Relaxed structures: KCd4As3

In KCd4As3, one As atom in 12 (8-fold site) was replaced by S or Se. All runs used one cell of 32 atoms, in which the atoms and the lattice relaxed.

KCd4As3 (R-3m), relaxed in r2SCAN (VASP):
{"group": "R-3m", "cell": {"a": 4.5, "c": 36.169}, "sites": [["As", "3b", 0, 0, 0.5], ["As", "6c", 0, 0, 0.2722], ["Cd", "6c", 0, 0, 0.1985], ["Cd", "6c", 0, 0, 0.4106], ["K", "3a", 0, 0, 0]]}

KCd4As3 (R-3m), relaxed in PBEsol (VASP):
{"group": "R-3m", "cell": {"a": 4.466, "c": 35.69}, "sites": [["As", "3b", 0, 0, 0.5], ["As", "6c", 0, 0, 0.2726], ["Cd", "6c", 0, 0, 0.1984], ["Cd", "6c", 0, 0, 0.412], ["K", "3a", 0, 0, 0]]}

S substituting for As (8-fold site) in KCd4As3 (R-3m), 1 in 12, relaxed in r2SCAN (VASP):
{"group": "R-3m", "cell": {"a": 9.038, "c": 35.916}, "sites": [["As", "6c", 0, 0, 0.2272], ["As", "9e", 0, 0.5, 0], ["As", "18h", 0.0004, 0.5002, 0.2286], ["Cd", "6c", 0, 0, 0.0925], ["Cd", "6c", 0, 0, 0.3016], ["Cd", "18h", 0.0009, 0.5004, 0.3027], ["Cd", "18h", 0.0015, 0.5008, 0.9111], ["K", "3b", 0, 0, 0.5], ["K", "9d", 0, 0.5, 0.5], ["S", "3a", 0, 0, 0]]}

S substituting for As (8-fold site) in KCd4As3 (R-3m), 1 in 12, relaxed in PBEsol (VASP):
{"group": "R-3m", "cell": {"a": 8.968, "c": 35.457}, "sites": [["As", "6c", 0, 0, 0.2268], ["As", "9e", 0, 0.5, 0], ["As", "18h", 0.0007, 0.5004, 0.2282], ["Cd", "6c", 0, 0, 0.0916], ["Cd", "6c", 0, 0, 0.3017], ["Cd", "18h", 0, 0.5, 0.6973], ["Cd", "18h", 0.0018, 0.5009, 0.9123], ["K", "3b", 0, 0, 0.5], ["K", "9d", 0, 0.5, 0.5], ["S", "3a", 0, 0, 0]]}

Se substituting for As (8-fold site) in KCd4As3 (R-3m), 1 in 12, relaxed in r2SCAN (VASP):
{"group": "R-3m", "cell": {"a": 9.049, "c": 36.147}, "sites": [["As", "6c", 0, 0, 0.2269], ["As", "9e", 0, 0.5, 0], ["As", "18h", 0.0001, 0.5, 0.7718], ["Cd", "6c", 0, 0, 0.0918], ["Cd", "6c", 0, 0, 0.3011], ["Cd", "18h", 0.0017, 0.5009, 0.9098], ["Cd", "18h", 0.0124, 0.5062, 0.3017], ["K", "3b", 0, 0, 0.5], ["K", "9d", 0, 0.5, 0.5], ["Se", "3a", 0, 0, 0]]}

Se substituting for As (8-fold site) in KCd4As3 (R-3m), 1 in 12, relaxed in PBEsol (VASP):
{"group": "R-3m", "cell": {"a": 8.977, "c": 35.652}, "sites": [["As", "6c", 0, 0, 0.2265], ["As", "9e", 0, 0.5, 0], ["As", "18h", 0.0003, 0.5001, 0.2277], ["Cd", "6c", 0, 0, 0.0909], ["Cd", "6c", 0, 0, 0.3012], ["Cd", "18h", 0.0019, 0.5009, 0.9113], ["Cd", "18h", 0.0109, 0.5055, 0.3017], ["K", "3b", 0, 0, 0.5], ["K", "9d", 0, 0.5, 0.5], ["Se", "3a", 0, 0, 0]]}
